Sn3PbC2Ge2 (R3m)

Sn3PbC2Ge2 was modelled from Si2CGe (R3m; itself made from SiC by substitution) by replacing Si by Pb, then replacing 75% of the Pb by Sn in an ordered pattern.

PBEsol: plane-wave DFT (VASP), gave the structure
PET-MAD-S 1.6: machine-learned potential, relaxed for itself

Computing times, on virtual CPUs of a shared server
Method | k-points | One run
PBEsol (VASP) | 7×7×7 | 2.7 min on 2 CPUs
PET-MAD-S 1.6 | n/a | 1.1 s on 1 CPU
One run is the wall time to compute the 8-atom cell from scratch, at fixed geometry with those k-points, plus any analysis of its bands, orbitals and charges, which differs between methods.

The cell's proportions changed by 37% as it relaxed. Its cell repeats the parent's along one axis only, so it is a superlattice, whose gap and energy can be far from those of a well-mixed alloy. A machine-learned potential finds that this structure, once disturbed, distorts and gains at least 46 meV per atom. The density of states is a broadened average over interpolated bands, and can be 20% or more from the value at the Fermi level itself. The formation energy's elemental references include diamond-cubic C.

data_Sn3PbC2Ge2
_symmetry_space_group_name_H-M 'R3m'
_symmetry_Int_Tables_number 160
_cell_length_a 3.49
_cell_length_b 3.49
_cell_length_c 49.238
_cell_angle_alpha 90
_cell_angle_beta 90
_cell_angle_gamma 120
loop_
_atom_site_label
_atom_site_fract_x
_atom_site_fract_y
_atom_site_fract_z
C1 0 0 0.7442
C2 0 0 0.2567
Sn1 0 0 0.9362
Sn2 0 0 0.4279
Sn3 0 0 0.7006
Pb1 0 0 0.2066
Ge1 0 0 0.9948
Ge2 0 0 0.4829

At 0 K, PET-MAD-S 1.6 finds it unstable, with imaginary vibration in a supercell of 32 atoms (down to 144i cm⁻¹). In PBEsol it is unstable against its elements.

Formation energy (eV/atom): PBEsol gives 0.692, PET-MAD-S 1.6 gives 0.736
Volume per atom (Å³): PBEsol gives 21.64, PET-MAD-S 1.6 gives 22.61
Bulk modulus (GPa): PET-MAD-S 1.6 gives 45
Density of states within 0.4 eV of E_F (states/eV per atom): PBEsol gives 0.34

It has no band gap in PBEsol.